Monoclinic CoZnAsCl from first principles

CoZnAsCl was derived from MnZnAsCl (P3m1; itself made from MnS by substitution) by replacing Mn by Co.

We optimised the atoms and lattice with plane-wave PBE+D3(BJ) in VASP, keeping the symmetry.

Computing times, on virtual CPUs of a shared server
Method | k-points | One run
PBE+D3(BJ) (VASP) | 8×6×8 | 4.2 min on 8 CPUs
One run is the wall time to compute the 8-atom cell from scratch, at fixed geometry with those k-points, plus any analysis of its bands, orbitals and charges, which differs between methods.

A machine-learned potential finds that this structure, once disturbed, distorts and gains at least 59 meV per atom. The density of states is a broadened average over interpolated bands, and can be 20% or more from the value at the Fermi level itself. In a related crystal, the density of states within 0.4 eV of E_F still moved on a denser k-mesh. Bulk CoZnAsCl was computed with one antiparallel order, which can lower its symmetry. At its relaxed geometry under PBE+D3(BJ), the parallel order ends about 30 meV per magnetic atom lower, so the moment, gap and stability given are not the ground state's.

Property | PBE+D3(BJ)
Formation energy (eV/atom) | 0.033
Volume per atom (Å³) | 21.17
Density of states within 0.4 eV of E_F (states/eV per atom) | 0.59

It has no band gap in PBE+D3(BJ), and the states at the Fermi level are mainly Co d. Local-orbital LDA in the program CP2K has no result, as it relaxes the parent to another structure.

In PBE+D3(BJ) it is unstable against its elements.

The crystal is monoclinic (Cm). Its 8-atom cell in fractional coordinates:
a, b, c = 4.063, 6.596, 7.393 Å; α, β, γ = 63.87°, 74.05°, 90°
Cl 0.9472 0.953 0.1055
Cl 0.4472 0.453 0.1055
Co 0.0013 0.6553 0.9973
Co 0.5013 0.1553 0.9973
Zn 0.7408 0.7508 0.5184
Zn 0.2408 0.2508 0.5184
As 0.1856 0.8492 0.6287
As 0.6856 0.3492 0.6287